Relaxed structures: ZrO2

Films of ZrO2 with (100) faces were cut to different thicknesses. Each has the bulk's composition, and bare surfaces. The in-plane lattice was held at the bulk's, and all atoms relaxed.

The (100) surface of ZrO2 (P42/nmc), 3.6 Å film, relaxed in PBEsol (VASP):
6
Lattice="3.587 0 0 0 5.1752 0 0 0 14.7934" pbc="T T F"
O 0 1.379 6.452
O 0 3.796 6.452
Zr 1.793 2.588 6.914
Zr 0 0 7.88
O 1.793 1.208 8.341
O 1.793 3.967 8.341

The (100) surface of ZrO2 (P42/nmc), 5.4 Å film, relaxed in PBEsol (VASP):
9
Lattice="3.587 0 0 0 5.1752 0 0 0 16.5869" pbc="T T F"
O 0 3.639 6.389
O 0 1.182 6.56
Zr 1.793 2.592 6.663
Zr 0 0.081 8.293
O 1.793 1.363 8.293
O 1.793 3.94 8.293
Zr 1.793 2.592 9.924
O 0 1.182 10.027
O 0 3.639 10.198

The (100) surface of ZrO2 (P42/nmc), 7.2 Å film, relaxed in PBEsol (VASP):
12
Lattice="3.587 0 0 0 5.1752 0 0 0 18.3803" pbc="T T F"
O 0 1.834 6.407
O 0 4.252 6.351
Zr 1.793 3.107 6.764
Zr 0 0.471 7.872
O 1.793 4.524 8.167
O 1.793 1.833 8.33
O 0 0.754 10.051
O 0 3.239 10.213
Zr 1.793 2.117 10.509
Zr 0 4.655 11.617
O 1.793 0.754 11.973
O 1.793 3.511 12.029

The (100) surface of ZrO2 (P42/nmc), 9.0 Å film, relaxed in PBEsol (VASP):
15
Lattice="3.587 0 0 0 5.1752 0 0 0 20.1737" pbc="T T F"
O 0 3.806 6.434
O 0 1.347 6.49
Zr 1.793 2.671 6.725
Zr 0 0.043 8.08
O 1.793 1.393 8.283
O 1.793 4.012 8.274
O 0 0.792 10.087
Zr 1.793 2.443 10.087
O 0 3.366 10.087
O 1.793 1.393 11.891
O 1.793 4.012 11.9
Zr 0 0.043 12.094
Zr 1.793 2.671 13.448
O 0 1.347 13.684
O 0 3.806 13.74
